Monoclinic NbPtS2Se2 from first principles

NbPtS2Se2 was built from HfPtS2Se2 (P2/m; itself made from HfSe2 by substitution) by replacing Hf by Sn, then replacing Sn by Nb.

How was it computed?
PBE+D3(BJ): plane-wave DFT (VASP), gave the structure
r2SCAN+D3(BJ): meta-GGA DFT (our DFT code), relaxed for itself
LDA: plane-wave DFT (our DFT code), relaxed for itself

Computing times, on virtual CPUs of a shared Intel Xeon (Granite Rapids) server
Method | k-points | One run
PBE+D3(BJ) (VASP) | 6×9×5 | not given
LDA (our DFT code) | 6×9×5 | 20 s on 1 CPU
r2SCAN+D3(BJ) (our DFT code) | 6×9×5 | 2.4 min on 1 CPU
One run is the wall time to compute the 6-atom cell from scratch, at fixed geometry with those k-points, plus any analysis of its bands, orbitals and charges, which differs between methods.

A machine-learned potential finds that this structure, once disturbed, distorts and gains at least 63 meV per atom. The density of states is a broadened average over interpolated bands, and can be 20% or more from the value at the Fermi level itself. The formation energy's elemental references include the S8 molecule.

Where are the atoms?
The crystal is monoclinic (P2/m). Its primitive cell in POSCAR format:
NbPtS2Se2
1.0
5.6597 0 0.1781
0 3.5435 0
0.1493 0 6.1063
S Se Nb Pt
2 2 1 1
Direct
0.7551 0 0.6872
0.2449 0 0.3128
0.2708 0.5 0.8244
0.7292 0.5 0.1756
0 0.5 0.5
0 0 0

What does the calculation predict?
Property | PBE+D3(BJ) | r2SCAN+D3(BJ) | LDA
Formation energy (eV/atom) | −0.544 | −0.660 | −0.591
Volume per atom (Å³) | 20.39 | 21.40 | 19.91
Density of states at E_F (states/eV per atom) | 0.73 | 0.68 | 0.71
Highest phonon at Γ (cm⁻¹) | 317 | n/a | 318

It has no band gap in PBE+D3(BJ), and the states at the Fermi level are mainly Nb d and Pt d.

What is known of its stability?
At 0 K, PBE+D3(BJ) finds it unstable, with imaginary vibration at the zone centre (down to 143i cm⁻¹).